Relaxed structures: Pb4CdSe2Te3

One point defect at a time was put into Pb4CdSe2Te3: Te-on-Pb antisite (site 1 of 4); Cd-on-Pb antisite (site 4 of 4). The perfect cell has 30 atoms. Its lattice was held, and the atoms relaxed.

Pb4CdSe2Te3 (Cm), relaxed in HSE06:
{"group": "Cm", "cell": {"a": 7.704, "b": 4.447, "c": 18.291, "beta": 98.08}, "sites": [["Cd", "2a", 0.1013, 0, 0.303], ["Pb", "2a", 0.201, 0.5, 0.1029], ["Pb", "2a", 0.3043, 0, 0.9127], ["Pb", "2a", 0.3982, 0.5, 0.6967], ["Pb", "2a", 0.4935, 0, 0.481], ["Se", "2a", 0.0032, 0, 0.0091], ["Se", "2a", 0.2947, 0.5, 0.3856], ["Te", "2a", 0.102, 0.5, 0.8054], ["Te", "2a", 0.1966, 0, 0.5898], ["Te", "2a", 0.4052, 0, 0.2138]]}

Pb4CdSe2Te3 (Cm), relaxed in r2SCAN:
{"group": "Cm", "cell": {"a": 7.716, "b": 4.454, "c": 18.334, "beta": 98.07}, "sites": [["Cd", "2a", 0.1013, 0, 0.3033], ["Pb", "2a", 0.2011, 0.5, 0.1031], ["Pb", "2a", 0.3045, 0, 0.9131], ["Pb", "2a", 0.3982, 0.5, 0.6968], ["Pb", "2a", 0.4935, 0, 0.4808], ["Se", "2a", 0.0032, 0, 0.0091], ["Se", "2a", 0.2946, 0.5, 0.3853], ["Te", "2a", 0.102, 0.5, 0.8055], ["Te", "2a", 0.1965, 0, 0.5895], ["Te", "2a", 0.4051, 0, 0.2136]]}

A neutral Te-on-Pb antisite (site 1 of 4) in Pb4CdSe2Te3 (Cm), 30-atom cell, relaxed in HSE06:
30
Lattice="0.0005 7.703 0.0003 -6.6713 3.8511 -0.0003 2.2252 1.2847 18.1101" pbc="T T T"
Se -2.06 3.961 0.163
Se -4.27 7.79 0.163
Se -6.314 4.057 0.408
Pb 0.119 5.203 1.747
Pb -2.105 9.056 1.747
Pb -4.229 5.261 1.86
Te 0.287 2.766 3.889
Te -1.88 6.618 3.933
Te -4.132 10.42 3.889
Cd -2.004 3.979 5.325
Cd -4.227 7.829 5.325
Cd 0.278 7.863 5.274
Se -4.68 5.001 7.097
Se -0.238 4.974 7.129
Se -2.482 8.861 7.129
Pb -0.095 2.524 8.67
Pb -2.34 6.352 8.679
Pb -4.532 10.21 8.67
Te -2.435 3.702 10.737
Te -4.682 7.595 10.737
Te -0.296 7.532 10.76
Pb -4.574 5.062 12.563
Pb -0.2 5.071 12.55
Pb -2.379 8.845 12.55
Te -2.503 6.258 14.409
Te -0.096 2.356 14.792
Te -4.678 10.293 14.792
Te 0.075 7.746 16.433
Pb -2.278 3.927 16.534
Pb -4.409 7.618 16.534

A neutral Te-on-Pb antisite (site 1 of 4) in Pb4CdSe2Te3 (Cm), 30-atom cell, relaxed in PBEsol:
30
Lattice="-0.0011 7.6182 0.0015 -6.597 3.8101 -0.0015 2.2047 1.2729 17.8843" pbc="T T T"
Se -2.116 3.963 0.072
Se -4.224 7.614 0.072
Se -6.325 3.967 0.361
Pb 0.071 5.149 1.808
Pb -2.103 8.916 1.808
Pb -4.289 5.142 1.915
Te 0.113 2.648 3.813
Te -1.971 6.481 3.822
Te -4.248 10.202 3.813
Cd -2.16 3.815 5.424
Cd -4.374 7.651 5.424
Cd 0.095 7.674 5.401
Se -4.486 5.029 6.86
Se -0.119 4.991 6.902
Se -2.336 8.83 6.902
Pb -0.037 2.529 8.578
Pb -2.24 6.325 8.582
Pb -4.427 10.132 8.578
Te -2.303 3.727 10.518
Te -4.522 7.571 10.518
Te -0.17 7.521 10.577
Pb -4.46 5.044 12.424
Pb -0.079 5.046 12.468
Pb -2.268 8.837 12.468
Te -2.371 6.25 14.241
Te -0.064 2.371 14.526
Te -4.577 10.187 14.526
Te 0.023 7.632 16.326
Pb -2.202 3.882 16.356
Pb -4.338 7.58 16.356

A neutral Te-on-Pb antisite (site 1 of 4) in Pb4CdSe2Te3 (Cm), 30-atom cell, relaxed in r2SCAN:
30
Lattice="0.0007 7.7146 0.0003 -6.6814 3.8567 -0.0003 2.2284 1.2866 18.1529" pbc="T T T"
Se -2.091 3.959 0.15
Se -4.298 7.781 0.15
Se -6.333 4.058 0.414
Pb 0.089 5.215 1.776
Pb -2.119 9.041 1.776
Pb -4.26 5.255 1.896
Te 0.225 2.741 3.884
Te -1.927 6.601 3.948
Te -4.194 10.395 3.884
Cd 0.232 7.848 5.324
Cd -2.074 3.93 5.401
Cd -4.314 7.81 5.401
Se -4.638 5.037 7.059
Se -0.19 4.993 7.1
Se -2.451 8.91 7.1
Pb -0.06 2.549 8.686
Pb -2.304 6.384 8.687
Pb -4.503 10.245 8.686
Te -2.405 3.73 10.733
Te -4.653 7.623 10.733
Te -0.263 7.562 10.769
Pb -4.561 5.081 12.589
Pb -0.161 5.1 12.597
Pb -2.345 8.882 12.597
Te -2.487 6.278 14.437
Te -0.096 2.372 14.807
Te -4.675 10.303 14.807
Te 0.064 7.751 16.493
Pb -2.267 3.935 16.591
Pb -4.406 7.64 16.591

A neutral Cd-on-Pb antisite (site 4 of 4) in Pb4CdSe2Te3 (Cm), 30-atom cell, relaxed in HSE06:
30
Lattice="0.0005 7.703 0.0003 -6.6713 3.8511 -0.0003 2.2252 1.2847 18.1101" pbc="T T T"
Se -2.331 3.914 0.245
Se -4.446 7.578 0.245
Se -6.551 3.92 0.259
Cd -4.447 5.135 1.847
Pb 0.001 5.135 1.886
Pb -2.223 8.987 1.886
Te 0.095 2.505 3.794
Te -2.34 6.352 3.77
Te -4.454 10.383 3.794
Cd -2.175 3.824 5.442
Cd -0.057 7.67 5.44
Cd -4.447 7.758 5.442
Se -0.007 5.142 6.916
Se -2.221 8.977 6.916
Se -4.434 5.143 6.995
Pb 0.031 2.552 8.696
Pb -2.246 6.406 8.688
Pb -4.445 10.305 8.696
Te -2.222 3.848 10.677
Te -4.45 7.705 10.677
Te 0.007 7.707 10.678
Pb -4.461 5.127 12.627
Pb 0.022 5.129 12.638
Pb -2.218 9.009 12.638
Te 0.001 2.569 14.602
Te -2.218 6.422 14.643
Te -4.445 10.271 14.602
Pb -2.224 3.876 16.583
Pb -4.426 7.691 16.583
Pb -0.025 7.688 16.581

A neutral Cd-on-Pb antisite (site 4 of 4) in Pb4CdSe2Te3 (Cm), 30-atom cell, relaxed in PBEsol:
30
Lattice="-0.0011 7.6182 0.0015 -6.597 3.8101 -0.0015 2.2047 1.2729 17.8843" pbc="T T T"
Se -2.306 3.872 0.248
Se -4.398 7.495 0.248
Se -6.482 3.876 0.255
Cd -4.397 5.08 1.863
Pb 0 5.078 1.862
Pb -2.201 8.889 1.862
Te 0.095 2.48 3.744
Te -2.304 6.288 3.733
Te -4.403 10.271 3.744
Cd -2.159 3.787 5.384
Cd -0.043 7.594 5.386
Cd -4.398 7.665 5.384
Se -0.003 5.082 6.815
Se -2.198 8.885 6.815
Se -4.388 5.085 6.862
Pb 0.022 2.53 8.567
Pb -2.211 6.342 8.574
Pb -4.396 10.183 8.567
Te -2.195 3.805 10.525
Te -4.4 7.625 10.525
Te 0.004 7.621 10.528
Pb -4.394 5.082 12.481
Pb 0.01 5.084 12.48
Pb -2.191 8.895 12.48
Te 0.004 2.543 14.424
Te -4.394 10.16 14.424
Te -2.191 6.354 14.46
Pb -2.197 3.808 16.398
Pb -4.399 7.621 16.398
Pb 0.007 7.623 16.399

A neutral Cd-on-Pb antisite (site 4 of 4) in Pb4CdSe2Te3 (Cm), 30-atom cell, relaxed in r2SCAN:
30
Lattice="0.0007 7.7146 0.0003 -6.6814 3.8567 -0.0003 2.2284 1.2866 18.1529" pbc="T T T"
Se -2.342 3.924 0.247
Se -4.453 7.582 0.247
Se -6.557 3.929 0.258
Cd -4.454 5.143 1.874
Pb 0.001 5.142 1.886
Pb -2.227 9.001 1.886
Te 0.089 2.514 3.795
Te -2.331 6.368 3.778
Te -4.459 10.391 3.795
Cd -2.188 3.834 5.46
Cd -0.045 7.688 5.458
Cd -4.454 7.759 5.46
Se -0.006 5.148 6.928
Se -2.225 8.992 6.928
Se -4.443 5.149 6.996
Pb 0.026 2.559 8.711
Pb -2.245 6.418 8.708
Pb -4.452 10.314 8.711
Te -2.226 3.853 10.695
Te -4.457 7.717 10.695
Te 0.007 7.718 10.696
Pb -4.465 5.136 12.664
Pb 0.018 5.139 12.669
Pb -2.221 9.018 12.669
Te 0.001 2.573 14.637
Te -4.452 10.285 14.637
Te -2.221 6.432 14.681
Pb -2.228 3.876 16.632
Pb -4.438 7.703 16.632
Pb -0.018 7.704 16.63
